Relaxed structures: TaW5Mo6

Films of TaW5Mo6 with (001) faces were cut to different thicknesses. Each has the bulk's composition, and bare surfaces. Indices refer to the conventional cell of the ordered crystal (Immm). On the cubic axes of the simpler crystal in which Ta and W aren't told apart, (001) is of the type {110}. The in-plane lattice was held at the bulk's, and all atoms relaxed.

TaW5Mo6 (Immm), relaxed in PBEsol:
{"group": "Immm", "cell": {"a": 4.454, "b": 6.298, "c": 13.376}, "sites": [["Mo", "4h", 0, 0.248, 0.5], ["Mo", "8l", 0, 0.251, 0.1677], ["Ta", "2a", 0, 0, 0], ["W", "2d", 0, 0.5, 0], ["W", "4i", 0, 0, 0.3335], ["W", "4j", 0, 0.5, 0.3327]]}

The (001) surface of TaW5Mo6 (Immm), 6.7 Å film, relaxed in r2SCAN:
12
Lattice="6.3361 0 0 0 4.477 0 0 0 17.4865" pbc="T T F"
Mo 1.571 2.239 6.519
Mo 4.765 2.239 6.519
W 0 0 6.609
W 3.168 0 6.612
Mo 1.566 0 8.743
Mo 4.77 0 8.743
W 0 2.239 8.743
Ta 3.168 2.239 8.743
W 0 0 10.877
W 3.168 0 10.874
Mo 1.571 2.239 10.968
Mo 4.765 2.239 10.968

The (001) surface of TaW5Mo6 (Immm), 6.7 Å film, relaxed in PBEsol:
12
Lattice="6.2977 0 0 0 4.4539 0 0 0 17.4865" pbc="T T F"
Mo 1.562 2.227 6.536
Mo 4.736 2.227 6.536
W 0 0 6.619
W 3.149 0 6.618
Mo 1.56 0 8.743
Mo 4.738 0 8.743
W 0 2.227 8.743
Ta 3.149 2.227 8.743
W 0 0 10.867
W 3.149 0 10.869
Mo 1.562 2.227 10.95
Mo 4.736 2.227 10.95

The (001) surface of TaW5Mo6 (Immm), 13.4 Å film, relaxed in r2SCAN:
24
Lattice="6.3361 0 0 0 4.477 0 0 0 24.1745" pbc="T T F"
Mo 1.565 2.239 6.5
Mo 4.771 2.239 6.5
W 0 0 6.602
W 3.168 0 6.611
Mo 1.569 0 8.719
Mo 4.767 0 8.719
W 0 2.239 8.702
Ta 3.168 2.239 8.721
W 0 0 10.965
W 3.168 0 10.98
Mo 1.578 2.239 10.979
Mo 4.758 2.239 10.979
Mo 1.59 0 13.196
Mo 4.746 0 13.196
W 0 2.239 13.195
W 3.168 2.239 13.21
Ta 0 0 15.453
W 3.168 0 15.472
Mo 1.599 2.239 15.455
Mo 4.737 2.239 15.455
W 0 2.239 17.563
W 3.168 2.239 17.573
Mo 1.603 0 17.675
Mo 4.733 0 17.675

The (001) surface of TaW5Mo6 (Immm), 13.4 Å film, relaxed in PBEsol:
24
Lattice="6.2977 0 0 0 4.4539 0 0 0 24.1745" pbc="T T F"
Mo 1.556 2.227 6.54
Mo 4.742 2.227 6.54
W 0 0 6.633
W 3.149 0 6.639
Mo 1.562 0 8.741
Mo 4.735 0 8.741
W 0 2.227 8.722
Ta 3.149 2.227 8.741
W 0 0 10.969
W 3.149 0 10.986
Mo 1.57 2.227 10.984
Mo 4.728 2.227 10.984
Mo 1.579 0 13.19
Mo 4.719 0 13.19
W 0 2.227 13.189
W 3.149 2.227 13.205
Ta 0 0 15.434
Mo 1.587 2.227 15.434
Mo 4.711 2.227 15.434
W 3.149 0 15.452
W 0 2.227 17.536
W 3.149 2.227 17.541
Mo 1.593 0 17.634
Mo 4.705 0 17.634

The (001) surface of TaW5Mo6 (Immm), 20.1 Å film, relaxed in r2SCAN:
36
Lattice="6.3361 0 0 0 4.477 0 0 0 30.8624" pbc="T T F"
Mo 1.565 2.239 6.477
Mo 4.771 2.239 6.477
W 0 0 6.583
W 3.168 0 6.591
Mo 1.569 0 8.698
Mo 4.767 0 8.698
W 0 2.239 8.687
Ta 3.168 2.239 8.706
W 0 0 10.948
W 3.168 0 10.961
Mo 1.578 2.239 10.959
Mo 4.758 2.239 10.959
Mo 1.591 0 13.173
Mo 4.745 0 13.173
W 0 2.239 13.183
W 3.168 2.239 13.192
Ta 0 0 15.431
W 3.168 0 15.431
Mo 1.599 2.239 15.431
Mo 4.737 2.239 15.431
Mo 1.591 0 17.689
Mo 4.745 0 17.689
W 0 2.239 17.68
W 3.168 2.239 17.67
W 0 0 19.914
W 3.168 0 19.901
Mo 1.578 2.239 19.904
Mo 4.758 2.239 19.904
Mo 1.569 0 22.164
Mo 4.767 0 22.164
W 0 2.239 22.175
Ta 3.168 2.239 22.157
W 0 0 24.28
W 3.168 0 24.271
Mo 1.565 2.239 24.386
Mo 4.771 2.239 24.386

The (001) surface of TaW5Mo6 (Immm), 20.1 Å film, relaxed in PBEsol:
36
Lattice="6.2977 0 0 0 4.4539 0 0 0 30.8624" pbc="T T F"
Mo 1.556 2.227 6.537
Mo 4.741 2.227 6.537
W 0 0 6.63
W 3.149 0 6.634
Mo 1.562 0 8.74
Mo 4.736 0 8.74
W 0 2.227 8.729
Ta 3.149 2.227 8.744
W 0 0 10.973
W 3.149 0 10.986
Mo 1.569 2.227 10.984
Mo 4.728 2.227 10.984
Mo 1.58 0 13.188
Mo 4.718 0 13.188
W 0 2.227 13.195
W 3.149 2.227 13.206
Ta 0 0 15.431
W 3.149 0 15.431
Mo 1.588 2.227 15.431
Mo 4.71 2.227 15.431
Mo 1.58 0 17.674
Mo 4.718 0 17.674
W 0 2.227 17.667
W 3.149 2.227 17.656
W 0 0 19.89
W 3.149 0 19.876
Mo 1.569 2.227 19.879
Mo 4.728 2.227 19.879
Mo 1.562 0 22.123
Mo 4.736 0 22.123
W 0 2.227 22.134
Ta 3.149 2.227 22.118
W 0 0 24.232
W 3.149 0 24.228
Mo 1.556 2.227 24.325
Mo 4.741 2.227 24.325
